NbMo2Pt (P4mm)

NbMo2Pt was derived from NbMo2Ag (P4mm; itself made from Nb by substitution) by replacing Ag by Pt.

How was it computed?
The geometry is from PBEsol (420 eV cutoff) under symmetry constraints. Values from the machine-learned potential PET-OMat-S follow a separate relaxation.

Computing times, on virtual CPUs of a shared Intel Xeon (Granite Rapids) server
Method | k-points | One run
PBEsol | 12×12×6 | 59 s on 1 CPU
r2SCAN | 12×12×6 | 2.2 min on 1 CPU
PET-OMat-S | n/a | under 1 s on 1 CPU
One run is the wall time to compute the 4-atom cell from scratch, at fixed geometry with those k-points, plus any analysis of its bands, orbitals and charges, which differs between methods.

A machine-learned potential finds that this structure, once disturbed, distorts and gains at least 26 meV per atom. The plasma energy is the unscreened one, from the bands' slopes on the Fermi surface, which was sampled on a fine grid of its own, and not on the k-mesh. It is not the plasmon's energy, which is shifted by transitions between bands. Among metals that have been measured, Drude fits to optical data mostly come within 10% of such values for simple and noble metals. They are up to about 40% lower for transition metals and their compounds, and lower still for strongly correlated ones. The mean over directions is a root mean square. Spin-orbit coupling can matter with Pt: in tests on metals with 5d elements, it lowered the plasma energy by 5% typically and 17% at most. The product ρλ of resistivity and mean free path follows from the Fermi surface alone, which was sampled on a fine grid of its own, and not on the k-mesh. It assumes one mean free path λ for all electrons, and gives neither ρ nor λ by itself. The smaller it is, the less resistivity a thin film's or wire's surfaces add. As a guide to real films it is rough: among metals that have been measured, fits to resistivity against thickness match it for some, and are larger for most, at times tenfold. The mean over directions is a harmonic one. Spin-orbit coupling can matter with Pt: in tests on W and Pt, it raised ρλ by 10 to 25%.

What does the calculation predict?
Method | Formation energy (eV/atom) | Volume per atom (Å³) | Drude plasma energy (mean over directions), in eV | Resistivity times mean free path, ρλ (mean over directions), in 10⁻¹⁶ Ω m²
PBEsol | −0.135 | 15.87 | 5.05 | 8.8
PET-OMat-S | −0.120 | 16.42 | n/a | n/a

It has no band gap in PBEsol, and the states at the Fermi level are mainly Mo d and Nb d.

What is known of its stability?
At 0 K, PBEsol finds no imaginary vibration at the zone centre, though PET-OMat-S finds it unstable, with imaginary vibration in a supercell of 16 atoms (down to 76i cm⁻¹).

Where are the atoms?
The crystal is tetragonal (P4mm). Its primitive cell in extended XYZ format, in Å:
4
Lattice="3.2447 0 0 0 3.2447 0 0 0 6.0281" pbc="T T T"
Nb 0 0 3.008
Mo 0 0 0.097
Mo 1.622 1.622 1.453
Pt 1.622 1.622 4.484